Crystal record: Mo2SiGe (Pmm2)

The starting structure is that of TiSi (Pmm2), with half of the Si replaced by Ge and Ti replaced by Mo in one ordered arrangement.

The geometry is from PBE (Quantum ESPRESSO, 50 Ry cutoff) under symmetry constraints. Values from the machine-learned potential MACE-MPA-0 follow a separate relaxation.

Computing times, on virtual CPUs of a shared server
Method | k-points | One run
PBE (Quantum ESPRESSO) | 12×11×7 | 2 min on 2 CPUs
r2SCAN (VASP) | 12×11×7 | not given
MACE-MPA-0 | n/a | under 1 s on 1 CPU
One run is the wall time to compute the 4-atom cell from scratch, at fixed geometry with those k-points, plus any analysis of its bands, orbitals and charges, which differs between methods.

The density of states is a broadened average over interpolated bands, and can be 20% or more from the value at the Fermi level itself. The Fermi velocity is from interpolated bands, which at times puts it 10 to 20% too low.

The crystal is orthorhombic (Pmm2). Its primitive cell in JSON:
{"lattice_angstrom": [[3.1682, 0.0, 0.0], [0.0, 3.5506, 0.0], [0.0, 0.0, 5.5029]], "species": ["Si", "Ge", "Mo", "Mo"], "fractional": [[0.0, 0.5, 0.6339], [0.5, 0.5, 0.1348], [0.0, 0.0, 0.9597], [0.5, 0.0, 0.4746]]}

At 0 K, MACE-MPA-0 finds no imaginary vibration in a supercell of 64 atoms.

Property | Method and value
Formation energy (eV/atom) | PBE gives −0.167, MACE-MPA-0 gives −0.157
Volume per atom (Å³) | PBE gives 15.48, MACE-MPA-0 gives 15.40
Bulk modulus (GPa) | MACE-MPA-0 gives 195
Density of states at E_F (states/eV per atom) | PBE gives 0.40
Mean Fermi velocity (10⁵ m/s) | PBE gives 3.9

It has no band gap in PBE, and the states at the Fermi level are mainly Mo d.